Crystal record: LiSn2Si4 (Amm2)

LiSn2Si4 was derived from LiGe2C4 (Amm2; itself made from LiC6 by substitution) by replacing Ge by Sn, then replacing C by Si.

VASP relaxed the cell in rev-vdW-DF2, with PBE PAW potentials (Li_sv, Si, Sn_d), a 520 eV cutoff, Gaussian smearing of 0.1 eV.

Computing times, on virtual CPUs of a shared server
Method | k-points | One run
rev-vdW-DF2 (VASP) | 9×6×6 | 2.5 min on 2 CPUs
r2SCAN+rVV10 (VASP) | 9×6×6 | 3.5 min on 2 CPUs
One run is the wall time to compute the 7-atom cell from scratch, at fixed geometry with those k-points, plus any analysis of its bands, orbitals and charges, which differs between methods.

An atom moved by 0.9 Å as the cell relaxed, so its bonds may not be those that it was built with. The cell's proportions changed by 49% as it relaxed. A machine-learned potential finds that this structure, once disturbed, distorts and gains at least 135 meV per atom. The density of states is a broadened average over interpolated bands, and can be 20% or more from the value at the Fermi level itself.

The crystal is orthorhombic (Amm2). Its primitive cell in fractional coordinates:
a, b, c = 2.887, 8.37, 8.37 Å; α, β, γ = 46.45°, 90°, 90°
Li 0 0.996 0.996
Si 0.5 0.335 0.9754
Si 0.5 0.6891 0.3405
Si 0.5 0.3405 0.6891
Si 0.5 0.9754 0.335
Sn 0.5 0.0696 0.5944
Sn 0.5 0.5944 0.0696

Property | rev-vdW-DF2
Formation energy (eV/atom) | 0.216
Volume per atom (Å³) | 20.94
Density of states at E_F (states/eV per atom) | 0.43

It has no band gap in rev-vdW-DF2, and the states at the Fermi level are mainly Si p and Sn p. With 11×8×8 k-points in place of 9×6×6, rev-vdW-DF2 gives a density of states at E_F of 0.39 states/eV per atom.

In rev-vdW-DF2 it is unstable against its elements.